Relaxed structures: SnPt2S6

In a sheet of SnPt2S6, one S atom in 18 (next to 1 Pt and 2 Sn) was replaced by As, Se or Br. All runs used one cell of 27 atoms, in which the atoms and the in-plane lattice relaxed.

A sheet of SnPt2S6, relaxed in r2SCAN (VASP):
27
Lattice="8.0773 7.0372 0 -10.1182 3.5194 0 0 0 15.7798" pbc="T T F"
S -5.505 2.586 6.484
S -6.185 6.105 6.484
S 3.253 6.104 6.484
S -9.159 3.705 6.59
S 0.278 3.704 6.59
S -0.402 7.223 6.59
S -2.262 1.388 6.652
S -2.942 4.907 6.652
S -3.622 8.426 6.652
Pt -0.27 1.773 7.9
Pt -3.595 2.955 7.88
Sn -6.992 4.124 7.89
Sn 2.446 4.123 7.89
Pt -0.951 5.292 7.9
Pt -4.276 6.474 7.88
Pt 5.162 6.474 7.88
Sn 1.766 7.642 7.89
Pt -1.631 8.811 7.9
S -1.604 3.34 9.128
S -2.285 6.859 9.128
S 7.153 6.859 9.128
S -4.825 4.543 9.19
S 4.613 4.542 9.19
S 3.933 8.061 9.19
S 1.639 2.142 9.296
S 0.959 5.661 9.296
S 0.278 9.18 9.296

A sheet of SnPt2S6, relaxed in PBEsol (VASP):
27
Lattice="8.0498 7.0145 0 -10.0843 3.5086 0 0 0 15.7798" pbc="T T F"
S -5.471 2.581 6.485
S -6.149 6.089 6.485
S 3.257 6.088 6.485
S -9.142 3.691 6.605
S 0.264 3.69 6.605
S -0.414 7.198 6.605
S -2.254 1.384 6.666
S -2.932 4.891 6.666
S -3.61 8.399 6.666
Pt -0.269 1.767 7.902
Pt -3.584 2.946 7.878
Sn -6.969 4.111 7.89
Sn 2.438 4.11 7.89
Pt -0.947 5.275 7.902
Pt -4.262 6.454 7.878
Pt 5.144 6.453 7.878
Sn 1.759 7.618 7.89
Pt -1.626 8.783 7.902
S -1.599 3.33 9.114
S -2.277 6.837 9.114
S 7.129 6.836 9.114
S -4.795 4.531 9.175
S 4.611 4.53 9.175
S 3.933 8.038 9.175
S 1.618 2.132 9.295
S 0.94 5.64 9.295
S 0.262 9.148 9.295

As substituting for S (next to 1 Pt and 2 Sn) in a sheet of SnPt2S6, 1 in 18, spin-polarized, relaxed in r2SCAN (VASP):
27
Lattice="8.1571 7.0221 0 -10.1867 3.4756 0 0 0 15.7798" pbc="T T F"
As -6.108 6.079 6.252
S -5.52 2.587 6.467
S 3.322 6.063 6.467
S -9.246 3.669 6.6
S 0.268 3.671 6.6
S -0.386 7.185 6.606
S -2.276 1.375 6.662
S -2.919 4.882 6.668
S -3.595 8.378 6.668
Pt -0.297 1.758 7.923
Pt -3.627 2.94 7.878
Sn -7.084 4.116 7.919
Sn 2.442 4.061 7.919
Pt -0.94 5.263 7.922
Pt -4.273 6.434 7.863
Pt 5.211 6.441 7.878
Sn 1.796 7.607 7.875
Pt -1.617 8.763 7.922
S -1.636 3.321 9.145
S 7.201 6.83 9.145
S -4.87 4.528 9.166
S 4.65 4.504 9.166
S -2.218 6.831 9.2
S 3.96 8.026 9.171
S 1.002 5.63 9.291
S 0.322 9.146 9.291
S 1.588 2.122 9.364

As substituting for S (next to 1 Pt and 2 Sn) in a sheet of SnPt2S6, 1 in 18, spin-polarized, relaxed in PBEsol (VASP) (doubtful):
27
Lattice="8.1378 6.9881 0 -10.1561 3.4513 0 0 0 15.7798" pbc="T T F"
As -6.08 6.044 6.267
S -5.475 2.568 6.459
S 3.342 6.044 6.459
S -9.234 3.636 6.611
S 0.251 3.652 6.611
S -0.397 7.143 6.619
S -2.265 1.367 6.672
S -2.911 4.857 6.687
S -3.582 8.327 6.687
Pt -0.294 1.748 7.924
Pt -3.614 2.921 7.877
Sn 2.447 4.032 7.901
Sn -7.055 4.102 7.901
Pt -0.936 5.234 7.925
Pt -4.259 6.396 7.882
Pt 5.2 6.411 7.877
Sn 1.795 7.567 7.872
Pt -1.609 8.714 7.925
S -1.632 3.301 9.134
S 7.181 6.796 9.134
S -4.842 4.496 9.165
S 4.648 4.492 9.165
S -2.214 6.792 9.194
S 3.964 7.986 9.159
S 0.989 5.592 9.279
S 0.311 9.098 9.279
S 1.568 2.108 9.36

Se substituting for S (next to 1 Pt and 2 Sn) in a sheet of SnPt2S6, 1 in 18, relaxed in r2SCAN (VASP):
27
Lattice="8.0941 7.0528 0 -10.1397 3.5276 0 0 0 15.7798" pbc="T T F"
Se -6.2 6.119 6.309
S -5.514 2.574 6.495
S 3.255 6.136 6.495
S -9.191 3.704 6.601
S 0.264 3.717 6.601
S -0.404 7.239 6.611
S -2.266 1.391 6.665
S -2.935 4.916 6.661
S -3.618 8.452 6.661
Pt -0.272 1.777 7.906
Pt -3.602 2.961 7.885
Sn -7.014 4.117 7.887
Sn 2.439 4.145 7.887
Pt -0.954 5.304 7.916
Pt -4.267 6.492 7.868
Pt 5.173 6.489 7.885
Sn 1.769 7.659 7.909
Pt -1.636 8.83 7.916
S -1.609 3.346 9.135
S -2.285 6.876 9.15
S 7.166 6.874 9.135
S 4.621 4.542 9.172
S -4.841 4.562 9.172
S 3.947 8.08 9.198
S 1.65 2.148 9.288
S 0.962 5.672 9.309
S 0.279 9.203 9.309

Se substituting for S (next to 1 Pt and 2 Sn) in a sheet of SnPt2S6, 1 in 18, relaxed in PBEsol (VASP):
27
Lattice="8.0658 7.0291 0 -10.1046 3.5162 0 0 0 15.7798" pbc="T T F"
Se -6.165 6.101 6.308
S -5.48 2.569 6.497
S 3.259 6.118 6.497
S -9.172 3.69 6.616
S 0.25 3.702 6.616
S -0.416 7.213 6.627
S -2.258 1.387 6.679
S -2.925 4.9 6.674
S -3.606 8.423 6.674
Pt -0.271 1.771 7.908
Pt -3.59 2.952 7.883
Sn -6.989 4.105 7.887
Sn 2.43 4.13 7.887
Pt -0.951 5.287 7.918
Pt -4.252 6.471 7.867
Pt 5.155 6.467 7.883
Sn 1.763 7.634 7.911
Pt -1.63 8.801 7.918
S -1.604 3.335 9.12
S -2.277 6.853 9.136
S 7.141 6.852 9.12
S -4.81 4.55 9.157
S 4.618 4.529 9.157
S 3.947 8.056 9.182
S 1.629 2.138 9.287
S 0.943 5.65 9.308
S 0.262 9.169 9.308

Br substituting for S (next to 1 Pt and 2 Sn) in a sheet of SnPt2S6, 1 in 18, spin-polarized, relaxed in r2SCAN (VASP):
27
Lattice="8.1312 7.0542 0 -10.1746 3.5151 0 0 0 15.7798" pbc="T T F"
Br -6.593 6.035 5.946
S -5.509 2.585 6.483
S 3.302 6.125 6.483
S -9.226 3.677 6.61
S 0.26 3.727 6.61
S -2.257 1.391 6.685
S -2.928 4.946 6.711
S -0.382 7.236 6.65
S -3.598 8.411 6.711
Pt -0.261 1.777 7.91
Pt -3.61 2.965 7.889
Sn -7.042 4.056 7.88
Sn 2.427 4.189 7.88
Pt -4.24 6.49 7.922
Pt 5.205 6.48 7.889
Sn 1.799 7.657 7.923
Pt -0.936 5.31 7.96
Pt -1.614 8.816 7.96
S -1.612 3.341 9.148
S 4.604 4.517 9.13
S -4.9 4.563 9.13
S 7.2 6.876 9.148
S 1.705 2.157 9.22
S 3.966 8.076 9.193
S 1.003 5.671 9.338
S -2.125 6.899 9.28
S 0.32 9.204 9.338

Br substituting for S (next to 1 Pt and 2 Sn) in a sheet of SnPt2S6, 1 in 18, spin-polarized, relaxed in PBEsol (VASP):
27
Lattice="8.0954 7.0299 0 -10.1323 3.506 0 0 0 15.7798" pbc="T T F"
Br -6.532 6.024 5.985
S -5.475 2.582 6.487
S 3.299 6.106 6.487
S -9.192 3.673 6.625
S 0.256 3.708 6.625
S -2.248 1.387 6.696
S -2.918 4.926 6.714
S -0.396 7.21 6.657
S -3.588 8.389 6.714
Pt -0.258 1.772 7.912
Pt -3.596 2.955 7.885
Sn -7.012 4.04 7.897
Sn 2.416 4.179 7.897
Pt -4.226 6.469 7.909
Pt 5.181 6.46 7.885
Sn 1.788 7.632 7.92
Pt -0.935 5.292 7.953
Pt -1.611 8.789 7.953
S -1.606 3.331 9.129
S 4.603 4.505 9.118
S -4.861 4.554 9.118
S 7.168 6.852 9.129
S 1.679 2.146 9.23
S -2.131 6.874 9.247
S 3.961 8.052 9.177
S 0.972 5.656 9.34
S 0.294 9.162 9.34
